Relaxed structures: GaLuO3

One point defect at a time was put into GaLuO3: Lu vacancy (6-fold site); Ga vacancy (4-fold site). The perfect cell has 30 atoms. Its lattice was held, and the atoms relaxed.

GaLuO3 (Cm), relaxed in PBEsol:
{"group": "Cm", "cell": {"a": 12.392, "b": 3.165, "c": 6.595, "beta": 107.31}, "sites": [["Ga", "2a", 0.1075, 0, 0.81], ["Ga", "2a", 0.3534, 0, 0.6827], ["Lu", "2a", 0.1483, 0.5, 0.3381], ["Lu", "2a", 0.3638, 0.5, 0.1697], ["O", "2a", 0.0234, 0.5, 0.7782], ["O", "2a", 0.1631, 0, 0.5698], ["O", "2a", 0.1974, 0, 0.1072], ["O", "2a", 0.3332, 0.5, 0.8429], ["O", "2a", 0.3354, 0.5, 0.4751], ["O", "2a", 0.4743, 0, 0.2263]]}

A neutral Lu vacancy (6-fold site) in GaLuO3 (Cm), 30-atom cell, spin-polarized, relaxed in PBEsol:
29
Lattice="-1.6849 -3.1655 6.3757 -4.5053 -1.5827 -6.1042 6.1903 -4.7482 -0.2715" pbc="T T T"
O 1.058 -4.733 -4.912
Ga -3.247 -3.148 -4.125
O -1.217 -3.318 -3.837
O 2.795 -6.324 -3.227
O -3.311 -4.746 -2.829
Lu -1.158 -4.523 -2.065
O 0.848 -7.855 -1.504
O 0.84 -4.833 -1.488
Lu 2.339 -6.342 -1.194
Lu 2.032 -3.184 -1.131
Lu -4.159 -4.77 -0.893
O -2.223 -6.339 -0.621
O 3.798 -4.578 -0.642
O -2.366 -3.339 -0.468
O 1.737 -6.312 0.872
O 1.561 -3.17 0.897
O -4.583 -4.779 1.114
Ga 4.537 -4.728 1.118
Ga -1.621 -6.329 1.197
Ga -1.627 -3.184 1.269
O -0.642 -4.761 1.503
O -0.695 -1.584 1.519
Ga 1.282 -7.929 1.967
Ga 1.302 -4.758 2.036
O 3.367 -4.727 2.63
O -2.932 -3.002 2.602
O 1.177 -6.321 3.272
Lu 3.333 -6.472 4.111
O -0.957 -4.775 4.903

A neutral Ga vacancy (4-fold site) in GaLuO3 (Cm), 30-atom cell, spin-polarized, relaxed in PBEsol:
29
Lattice="-1.6849 -3.1655 6.3757 -4.5053 -1.5827 -6.1042 6.1903 -4.7482 -0.2715" pbc="T T T"
O 1.011 -4.733 -4.879
Ga -3.193 -3.193 -4.073
O -1.104 -3.133 -3.565
O 2.777 -6.359 -3.118
Lu -1.211 -4.721 -2
Lu -1.243 -1.588 -1.966
O 0.802 -4.762 -1.55
O 0.727 -7.924 -1.443
Lu 2.051 -6.37 -1.12
Lu 2.025 -3.165 -1.109
Lu -4.134 -4.731 -0.886
O -2.41 -3.193 -0.947
O 3.868 -4.749 -0.776
O -2.304 -6.325 -0.557
O 1.842 -3.163 0.934
O 1.659 -6.34 0.951
Ga 4.558 -4.733 1.047
O -0.44 -4.949 1.153
O -4.554 -4.759 1.178
O -0.411 -1.36 1.205
Ga -1.645 -6.325 1.296
Ga 1.259 -4.718 1.998
Ga 1.255 -7.927 2.077
O 3.415 -4.765 2.561
O 3.126 -7.926 2.757
O 1.151 -3.21 3.216
O 1.109 -6.248 3.297
Lu 3.259 -6.33 4.055
O -0.899 -4.747 4.83
